Crystal record: Cu2HgSiS4 (Pc)

This crystal was modelled from Cu2ZnSiS4 (Pc) by replacing Zn by Hg.

How was it computed?
HSE06: hybrid DFT, gave the structure
r2SCAN: meta-GGA DFT, relaxed for itself
PET-OMat-S: machine-learned potential, relaxed for itself

Computing times, on virtual CPUs of a shared AMD EPYC server
Method | k-points | One run
HSE06 | 4×3×3 | 1.9 min on 2 CPUs
r2SCAN | 6×4×4 | 3 min on 1 CPU
r2SCAN+rVV10 | 6×4×4 | 61 s on 2 CPUs
HSE12s | 4×3×3 | 2 min on 2 CPUs
PET-OMat-S | n/a | 1 s on 1 CPU
One run is the wall time to compute the 16-atom cell from scratch, at fixed geometry with those k-points, plus any analysis of its bands, orbitals and charges, which differs between methods. Semilocal runs correct the energies, forces and stresses of HSE06 and HSE12s for a coarse k-mesh, and a single run's time leaves them out.

Spin-orbit coupling is left out of the properties listed below, though the crystal holds Hg. The formation energy's elemental references include the S8 molecule. The HSE06 k-mesh is coarse, which can put its gap about 0.05 eV off.

Where are the atoms?
{"space_group": "Pc (No. 7)", "abc_angstrom": [6.303, 6.604, 9.819], "angles": [90, 129.81, 90], "sites": [["Si", "2a", 0.5071, 0.1725, 0.0029], ["S", "2a", 0.1524, 0.1668, 0.9865], ["S", "2a", 0.8296, 0.3356, 0.2393], ["S", "2a", 0.6537, 0.1257, 0.5193], ["S", "2a", 0.3936, 0.6917, 0.2657], ["Cu", "2a", 0.0056, 0.1481, 0.5021], ["Cu", "2a", 0.744, 0.6792, 0.2494], ["Hg", "2a", 0.2493, 0.3266, 0.2581]]}

What does the calculation predict?
Property | Method and value
Band gap (eV) | HSE06 gives 1.96, r2SCAN gives 1.00
Formation energy (eV/atom) | HSE06 gives −0.521, r2SCAN gives −0.501, PET-OMat-S gives −0.381
Volume per atom (Å³) | HSE06 gives 19.62, r2SCAN gives 19.26, PET-OMat-S gives 19.72
Bulk modulus (GPa) | PET-OMat-S gives 69
Harmonic-mean electron mass (m_e) | r2SCAN gives 0.190

In HSE06 the gap is direct.

What has been measured?
A sample of this composition has been made, with a cell that fits Pmn21 (quoted by Materials Cloud (n.d.)).

What is known of its stability?
At 0 K, HSE06 finds no imaginary vibration at the zone centre.